Mg2ZrTiNi4Bi4 (I-4)

Mg2ZrTiNi4Bi4 was modelled from MgZrNi2Bi2 (I-42d) by replacing 50% of the Zr by Ti in an ordered pattern.

How was it computed?
We optimised the atoms and lattice with plane-wave HSE06 in VASP, keeping the symmetry. For comparison we relaxed it with r2SCAN (VASP) and the machine-learned potential PET-OMat-S.

Computing times, on virtual CPUs of a shared Intel Xeon server
Method | k-points | One run
HSE06 (VASP) | 3×3×3 | 22 min on 16 CPUs
r2SCAN (VASP) | 6×6×6 | 4.4 min on 16 CPUs
r2SCAN0 (VASP) | 3×3×3 | 11 min on 16 CPUs
PET-OMat-S | n/a | under 1 s on 1 CPU
One run is the wall time to compute the 12-atom cell from scratch, at fixed geometry with those k-points, plus any analysis of its bands, orbitals and charges, which differs between methods. Semilocal runs correct the energies, forces and stresses of HSE06 (VASP) for a coarse k-mesh, and a single run's time leaves them out.

The properties listed below are for a state with no moment on Ni. Spin-orbit coupling is left out of the properties listed below, though the crystal holds Bi. The HSE06 k-mesh is coarse, which can put its gap about 0.05 eV off.

What does the calculation predict?
Property | Method and value
Band gap (eV) | HSE06 gives 0.40, r2SCAN gives 0.30
Formation energy (eV/atom) | HSE06 gives −0.449, r2SCAN gives −0.374, PET-OMat-S gives −0.293
Volume per atom (Å³) | HSE06 gives 19.29, r2SCAN gives 19.52, PET-OMat-S gives 19.93
Bulk modulus (GPa) | PET-OMat-S gives 91

In HSE06 the conduction edge is mainly Ni d and Ti d. r2SCAN0 typically makes a semiconductor's gap 0.7 eV too wide. The hybrid r2SCAN0 in the program VASP disagrees on the band gap, giving 1.04 eV.

What is known of its stability?
At 0 K, PET-OMat-S finds no imaginary vibration at the zone centre. Its HSE06 energy of mixing from MgZrNi2Bi2 and MgTiNi2Bi2 in the I-42d structure is +3 meV/atom.

Where are the atoms?
data_Mg2ZrTiNi4Bi4
_symmetry_space_group_name_H-M 'I-4'
_symmetry_Int_Tables_number 82
_cell_length_a 6.136
_cell_length_b 6.136
_cell_length_c 12.301
_cell_angle_alpha 90
_cell_angle_beta 90
_cell_angle_gamma 90
loop_
_atom_site_label
_atom_site_fract_x
_atom_site_fract_y
_atom_site_fract_z
Mg1 0 0.5 0.25
Mg2 0 0 0
Ni1 0.2559 0.2325 0.3723
Ti1 0.5 0 0.25
Zr1 0 0 0.5
Bi1 0 0.5 0.0041
Bi2 0 0 0.2456